Relaxed structures: GeO2

In GeO2, one Ge atom in 16 was replaced by Te or Au. All runs used one cell of 48 atoms, in which the atoms and the lattice relaxed.

Te substituting for Ge in GeO2 (P42/mnm), 1 in 16, relaxed in HSE06:
{"group": "Fmmm", "cell": {"a": 11.609, "b": 12.535, "c": 12.627}, "sites": [["Ge", "4b", 0, 0, 0.5], ["Ge", "8c", 0, 0.25, 0.25], ["Ge", "8f", 0.25, 0.25, 0.25], ["Ge", "8g", 0.2433, 0, 0.5], ["Ge", "16n", 0.126, 0, 0.2562], ["Ge", "16o", 0.1268, 0.2486, 0.5], ["O", "8i", 0, 0, 0.1664], ["O", "8i", 0, 0, 0.3522], ["O", "16j", 0.25, 0.25, 0.0979], ["O", "16m", 0, 0.2454, 0.0955], ["O", "16n", 0.2494, 0, 0.1538], ["O", "16o", 0.1226, 0.0971, 0.5], ["O", "16o", 0.1416, 0.1017, 0], ["O", "32p", 0.1248, 0.1536, 0.2522], ["Te", "4a", 0, 0, 0]]}

Te substituting for Ge in GeO2 (P42/mnm), 1 in 16, relaxed in PBEsol:
{"group": "Fmmm", "cell": {"a": 11.702, "b": 12.595, "c": 12.678}, "sites": [["Ge", "4b", 0, 0, 0.5], ["Ge", "8c", 0, 0.25, 0.25], ["Ge", "8f", 0.25, 0.25, 0.25], ["Ge", "8g", 0.2434, 0, 0.5], ["Ge", "16n", 0.1261, 0, 0.2562], ["Ge", "16o", 0.1267, 0.2485, 0.5], ["O", "8i", 0, 0, 0.1659], ["O", "8i", 0, 0, 0.352], ["O", "16j", 0.25, 0.25, 0.0979], ["O", "16m", 0, 0.2452, 0.0956], ["O", "16n", 0.2492, 0, 0.1536], ["O", "16o", 0.1226, 0.0971, 0.5], ["O", "16o", 0.1409, 0.1015, 0], ["O", "32p", 0.1248, 0.1535, 0.2523], ["Te", "4a", 0, 0, 0]]}

Te substituting for Ge in GeO2 (P42/mnm), 1 in 16, relaxed in r2SCAN:
{"group": "Fmmm", "cell": {"a": 11.646, "b": 12.544, "c": 12.635}, "sites": [["Ge", "4b", 0, 0, 0.5], ["Ge", "8c", 0, 0.25, 0.25], ["Ge", "8f", 0.25, 0.25, 0.25], ["Ge", "8g", 0.2433, 0, 0.5], ["Ge", "16n", 0.126, 0, 0.2562], ["Ge", "16o", 0.1267, 0.2485, 0.5], ["O", "8i", 0, 0, 0.1663], ["O", "8i", 0, 0, 0.3523], ["O", "16j", 0.25, 0.25, 0.0981], ["O", "16m", 0, 0.2453, 0.0957], ["O", "16n", 0.2494, 0, 0.1536], ["O", "16o", 0.1226, 0.0973, 0.5], ["O", "16o", 0.1417, 0.1018, 0], ["O", "32p", 0.1248, 0.1534, 0.2523], ["Te", "4a", 0, 0, 0]]}

Au substituting for Ge in GeO2 (P42/mnm), 1 in 16, spin-polarized, relaxed in HSE06 (doubtful: two programs disagree under PBEsol):
{"group": "Fmmm", "cell": {"a": 11.494, "b": 12.535, "c": 12.624}, "sites": [["Au", "4a", 0, 0, 0], ["Ge", "4b", 0, 0, 0.5], ["Ge", "8c", 0, 0.25, 0.25], ["Ge", "8f", 0.25, 0.25, 0.25], ["Ge", "8g", 0.2466, 0, 0.5], ["Ge", "16n", 0.1257, 0, 0.2549], ["Ge", "16o", 0.1254, 0.2484, 0.5], ["O", "8i", 0, 0, 0.167], ["O", "8i", 0, 0, 0.3523], ["O", "16j", 0.25, 0.25, 0.0965], ["O", "16m", 0, 0.2481, 0.0959], ["O", "16n", 0.249, 0, 0.1536], ["O", "16o", 0.1246, 0.0968, 0.5], ["O", "16o", 0.133, 0.0989, 0], ["O", "32p", 0.1253, 0.1538, 0.252]]}

Au substituting for Ge in GeO2 (P42/mnm), 1 in 16, spin-polarized, relaxed in PBEsol (doubtful: two programs disagree under PBEsol):
{"group": "Fmmm", "cell": {"a": 11.586, "b": 12.589, "c": 12.677}, "sites": [["Au", "4a", 0, 0, 0], ["Ge", "4b", 0, 0, 0.5], ["Ge", "8c", 0, 0.25, 0.25], ["Ge", "8f", 0.25, 0.25, 0.25], ["Ge", "8g", 0.2466, 0, 0.5], ["Ge", "16n", 0.1257, 0, 0.2548], ["Ge", "16o", 0.1253, 0.2484, 0.5], ["O", "8i", 0, 0, 0.1666], ["O", "8i", 0, 0, 0.3521], ["O", "16j", 0.25, 0.25, 0.0966], ["O", "16m", 0, 0.248, 0.096], ["O", "16n", 0.249, 0, 0.1536], ["O", "16o", 0.1245, 0.0969, 0.5], ["O", "16o", 0.1333, 0.0991, 0], ["O", "32p", 0.1253, 0.1538, 0.252]]}

Au substituting for Ge in GeO2 (P42/mnm), 1 in 16, spin-polarized, relaxed in r2SCAN (doubtful: two programs disagree under PBEsol):
{"group": "Fmmm", "cell": {"a": 11.534, "b": 12.542, "c": 12.632}, "sites": [["Au", "4a", 0, 0, 0], ["Ge", "4b", 0, 0, 0.5], ["Ge", "8c", 0, 0.25, 0.25], ["Ge", "8f", 0.25, 0.25, 0.25], ["Ge", "8g", 0.2465, 0, 0.5], ["Ge", "16n", 0.1257, 0, 0.2549], ["Ge", "16o", 0.1254, 0.2483, 0.5], ["O", "8i", 0, 0, 0.1672], ["O", "8i", 0, 0, 0.3525], ["O", "16j", 0.25, 0.25, 0.0968], ["O", "16m", 0, 0.2479, 0.0961], ["O", "16n", 0.2491, 0, 0.1534], ["O", "16o", 0.1245, 0.097, 0.5], ["O", "16o", 0.1339, 0.0995, 0], ["O", "32p", 0.1253, 0.1537, 0.252]]}
